Relaxed structures: Ca2SiO4

Biaxial strain was applied to Ca2SiO4 in the (100) plane. Positive strain is tensile. The atoms and the rest of the lattice relaxed, so that the only stress is the imposed one.

Ca2SiO4 (I4/mmm), relaxed in BEEF-vdW (VASP):
{"group": "I4/mmm", "cell": {"a": 3.616, "c": 11.76}, "sites": [["Ca", "4e", 0, 0, 0.3538], ["O", "4c", 0, 0.5, 0], ["O", "4e", 0, 0, 0.1551], ["Si", "2a", 0, 0, 0]]}

Ca2SiO4 (I4/mmm), relaxed in optB86b-vdW (VASP):
{"group": "I4/mmm", "cell": {"a": 3.579, "c": 11.67}, "sites": [["Ca", "4e", 0, 0, 0.3535], ["O", "4c", 0, 0.5, 0], ["O", "4e", 0, 0, 0.1561], ["Si", "2a", 0, 0, 0]]}

Ca2SiO4 (I4/mmm), relaxed in rev-vdW-DF2 (CP2K):
{"group": "I4/mmm", "cell": {"a": 3.595, "c": 11.714}, "sites": [["Ca", "4e", 0, 0, 0.3532], ["O", "4c", 0, 0.5, 0], ["O", "4e", 0, 0, 0.1556], ["Si", "2a", 0, 0, 0]]}

Ca2SiO4 (I4/mmm), -1% biaxial strain in the (100) plane, relaxed in r2SCAN (our DFT code):
{"group": "Immm", "cell": {"a": 3.531, "b": 3.593, "c": 11.522}, "sites": [["Ca", "4i", 0, 0, 0.3537], ["O", "2b", 0, 0.5, 0.5], ["O", "2d", 0, 0.5, 0], ["O", "4i", 0, 0, 0.1559], ["Si", "2a", 0, 0, 0]]}

Ca2SiO4 (I4/mmm), -1% biaxial strain in the (100) plane, relaxed in PBEsol (our DFT code):
{"group": "Immm", "cell": {"a": 3.53, "b": 3.592, "c": 11.462}, "sites": [["Ca", "4i", 0, 0, 0.3537], ["O", "2b", 0, 0.5, 0.5], ["O", "2d", 0, 0.5, 0], ["O", "4i", 0, 0, 0.1568], ["Si", "2a", 0, 0, 0]]}

Ca2SiO4 (I4/mmm), -1% biaxial strain in the (100) plane, relaxed in BEEF-vdW (VASP):
{"group": "Immm", "cell": {"a": 3.58, "b": 3.645, "c": 11.643}, "sites": [["Ca", "4i", 0, 0, 0.3537], ["O", "2b", 0, 0.5, 0.5], ["O", "2d", 0, 0.5, 0], ["O", "4i", 0, 0, 0.1557], ["Si", "2a", 0, 0, 0]]}

Ca2SiO4 (I4/mmm), -1% biaxial strain in the (100) plane, relaxed in r2SCAN+D4 (our DFT code):
{"group": "Immm", "cell": {"a": 3.522, "b": 3.584, "c": 11.497}, "sites": [["Ca", "4i", 0, 0, 0.3536], ["O", "2b", 0, 0.5, 0.5], ["O", "2d", 0, 0.5, 0], ["O", "4i", 0, 0, 0.1562], ["Si", "2a", 0, 0, 0]]}

Ca2SiO4 (I4/mmm), -1% biaxial strain in the (100) plane, relaxed in HSE06 (our DFT code):
{"group": "Immm", "cell": {"a": 3.531, "b": 3.594, "c": 11.508}, "sites": [["Ca", "4i", 0, 0, 0.354], ["O", "2b", 0, 0.5, 0.5], ["O", "2d", 0, 0.5, 0], ["O", "4i", 0, 0, 0.1556], ["Si", "2a", 0, 0, 0]]}

Ca2SiO4 (I4/mmm), -1% biaxial strain in the (100) plane, relaxed in PBE0 (our DFT code):
{"group": "Immm", "cell": {"a": 3.531, "b": 3.593, "c": 11.508}, "sites": [["Ca", "4i", 0, 0, 0.354], ["O", "2b", 0, 0.5, 0.5], ["O", "2d", 0, 0.5, 0], ["O", "4i", 0, 0, 0.1556], ["Si", "2a", 0, 0, 0]]}

Ca2SiO4 (I4/mmm), +1% biaxial strain in the (100) plane, relaxed in r2SCAN (our DFT code):
{"group": "Immm", "cell": {"a": 3.542, "b": 3.602, "c": 11.755}, "sites": [["Ca", "4i", 0, 0, 0.3539], ["O", "2b", 0, 0.5, 0.5], ["O", "2d", 0, 0.5, 0], ["O", "4i", 0, 0, 0.1547], ["Si", "2a", 0, 0, 0]]}

Ca2SiO4 (I4/mmm), +1% biaxial strain in the (100) plane, relaxed in BEEF-vdW (VASP):
{"group": "Immm", "cell": {"a": 3.59, "b": 3.652, "c": 11.878}, "sites": [["Ca", "4i", 0, 0, 0.354], ["O", "2b", 0, 0.5, 0.5], ["O", "2d", 0, 0.5, 0], ["O", "4i", 0, 0, 0.1544], ["Si", "2a", 0, 0, 0]]}

Ca2SiO4 (I4/mmm), +1% biaxial strain in the (100) plane, relaxed in r2SCAN+D4 (our DFT code):
{"group": "Immm", "cell": {"a": 3.533, "b": 3.593, "c": 11.729}, "sites": [["Ca", "4i", 0, 0, 0.3538], ["O", "2b", 0, 0.5, 0.5], ["O", "2d", 0, 0.5, 0], ["O", "4i", 0, 0, 0.155], ["Si", "2a", 0, 0, 0]]}

Ca2SiO4 (I4/mmm), +1% biaxial strain in the (100) plane, relaxed in PBE0 (our DFT code):
{"group": "Immm", "cell": {"a": 3.541, "b": 3.602, "c": 11.74}, "sites": [["Ca", "4i", 0, 0, 0.3543], ["O", "2b", 0, 0.5, 0.5], ["O", "2d", 0, 0.5, 0], ["O", "4i", 0, 0, 0.1543], ["Si", "2a", 0, 0, 0]]}

Ca2SiO4 (I4/mmm), +2% biaxial strain in the (100) plane, relaxed in r2SCAN (our DFT code):
{"group": "Immm", "cell": {"a": 3.519, "b": 3.638, "c": 11.871}, "sites": [["Ca", "4i", 0, 0, 0.3542], ["O", "2b", 0, 0.5, 0.5], ["O", "2d", 0, 0.5, 0], ["O", "4i", 0, 0, 0.154], ["Si", "2a", 0, 0, 0]]}

Ca2SiO4 (I4/mmm), +2% biaxial strain in the (100) plane, relaxed in BEEF-vdW (VASP):
{"group": "Immm", "cell": {"a": 3.566, "b": 3.689, "c": 11.996}, "sites": [["Ca", "4i", 0, 0, 0.3542], ["O", "2b", 0, 0.5, 0.5], ["O", "2d", 0, 0.5, 0], ["O", "4i", 0, 0, 0.1538], ["Si", "2a", 0, 0, 0]]}

Ca2SiO4 (I4/mmm), +2% biaxial strain in the (100) plane, relaxed in optB86b-vdW (VASP):
{"group": "Immm", "cell": {"a": 3.532, "b": 3.651, "c": 11.903}, "sites": [["Ca", "4i", 0, 0, 0.3538], ["O", "2b", 0, 0.5, 0.5], ["O", "2d", 0, 0.5, 0], ["O", "4i", 0, 0, 0.1549], ["Si", "2a", 0, 0, 0]]}

Ca2SiO4 (I4/mmm), +2% biaxial strain in the (100) plane, relaxed in r2SCAN+D4 (our DFT code):
{"group": "Immm", "cell": {"a": 3.51, "b": 3.629, "c": 11.846}, "sites": [["Ca", "4i", 0, 0, 0.354], ["O", "2b", 0, 0.5, 0.5], ["O", "2d", 0, 0.5, 0], ["O", "4i", 0, 0, 0.1543], ["Si", "2a", 0, 0, 0]]}

Ca2SiO4 (I4/mmm), +2% biaxial strain in the (100) plane, relaxed in PBE0 (our DFT code):
{"group": "Immm", "cell": {"a": 3.519, "b": 3.638, "c": 11.856}, "sites": [["Ca", "4i", 0, 0, 0.3546], ["O", "2b", 0, 0.5, 0.5], ["O", "2d", 0, 0.5, 0], ["O", "4i", 0, 0, 0.1536], ["Si", "2a", 0, 0, 0]]}

Ca2SiO4 (I4/mmm), +2% biaxial strain in the (100) plane, relaxed in rev-vdW-DF2 (CP2K):
{"group": "Immm", "cell": {"a": 3.547, "b": 3.667, "c": 11.948}, "sites": [["Ca", "4i", 0, 0, 0.3536], ["O", "2b", 0, 0.5, 0.5], ["O", "2d", 0, 0.5, 0], ["O", "4i", 0, 0, 0.1544], ["Si", "2a", 0, 0, 0]]}

Ca2SiO4 (I4/mmm), +2% biaxial strain in the (100) plane, other dimensions held, relaxed in r2SCAN (our DFT code):
{"group": "Immm", "cell": {"a": 3.566, "b": 3.638, "c": 11.871}, "sites": [["Ca", "4i", 0, 0, 0.3547], ["O", "2b", 0, 0.5, 0.5], ["O", "2d", 0, 0.5, 0], ["O", "4i", 0, 0, 0.1536], ["Si", "2a", 0, 0, 0]]}

Ca2SiO4 (I4/mmm), +2% biaxial strain in the (100) plane, other dimensions held, relaxed in PBEsol (our DFT code):
{"group": "Immm", "cell": {"a": 3.565, "b": 3.637, "c": 11.81}, "sites": [["Ca", "4i", 0, 0, 0.3544], ["O", "2b", 0, 0.5, 0.5], ["O", "2d", 0, 0.5, 0], ["O", "4i", 0, 0, 0.1545], ["Si", "2a", 0, 0, 0]]}

Ca2SiO4 (I4/mmm), +2% biaxial strain in the (100) plane, other dimensions held, relaxed in BEEF-vdW (VASP):
{"group": "Immm", "cell": {"a": 3.616, "b": 3.689, "c": 11.996}, "sites": [["Ca", "4i", 0, 0, 0.3548], ["O", "2b", 0, 0.5, 0.5], ["O", "2d", 0, 0.5, 0], ["O", "4i", 0, 0, 0.1533], ["Si", "2a", 0, 0, 0]]}

Ca2SiO4 (I4/mmm), +2% biaxial strain in the (100) plane, other dimensions held, relaxed in r2SCAN+D4 (our DFT code):
{"group": "Immm", "cell": {"a": 3.558, "b": 3.629, "c": 11.846}, "sites": [["Ca", "4i", 0, 0, 0.3545], ["O", "2b", 0, 0.5, 0.5], ["O", "2d", 0, 0.5, 0], ["O", "4i", 0, 0, 0.1539], ["Si", "2a", 0, 0, 0]]}

Ca2SiO4 (I4/mmm), +2% biaxial strain in the (100) plane, other dimensions held, relaxed in HSE06 (our DFT code):
{"group": "Immm", "cell": {"a": 3.567, "b": 3.638, "c": 11.857}, "sites": [["Ca", "4i", 0, 0, 0.3551], ["O", "2b", 0, 0.5, 0.5], ["O", "2d", 0, 0.5, 0], ["O", "4i", 0, 0, 0.1531], ["Si", "2a", 0, 0, 0]]}

Ca2SiO4 (I4/mmm), +2% biaxial strain in the (100) plane, other dimensions held, relaxed in PBE0 (our DFT code):
{"group": "Immm", "cell": {"a": 3.566, "b": 3.638, "c": 11.856}, "sites": [["Ca", "4i", 0, 0, 0.3551], ["O", "2b", 0, 0.5, 0.5], ["O", "2d", 0, 0.5, 0], ["O", "4i", 0, 0, 0.1531], ["Si", "2a", 0, 0, 0]]}
